Relaxed structures: Co3NiFe8

One point defect at a time was put into Co3NiFe8: Fe-on-Co antisite; Ni-on-Co antisite. The perfect cell has 24 atoms. Its lattice was held, and the atoms relaxed.

A neutral Fe-on-Co antisite in Co3NiFe8 (Pm-3m), 24-atom cell, spin-polarized, relaxed in PBEsol:
{"group": "I4/mmm", "cell": {"a": 7.616, "c": 10.771}, "sites": [["Co", "2b", 0, 0, 0.5], ["Co", "8f", 0.25, 0.25, 0.25], ["Fe", "2a", 0, 0, 0], ["Fe", "16n", 0, 0.2488, 0.3744], ["Fe", "16n", 0, 0.2489, 0.1256], ["Ni", "4c", 0, 0.5, 0]]}

A neutral Ni-on-Co antisite in Co3NiFe8 (Pm-3m), 24-atom cell, spin-polarized, relaxed in PBEsol:
{"group": "I4/mmm", "cell": {"a": 7.616, "c": 10.771}, "sites": [["Co", "2b", 0, 0, 0.5], ["Co", "8f", 0.25, 0.25, 0.25], ["Fe", "16n", 0, 0.2486, 0.3745], ["Fe", "16n", 0, 0.2502, 0.1264], ["Ni", "2a", 0, 0, 0], ["Ni", "4c", 0, 0.5, 0]]}
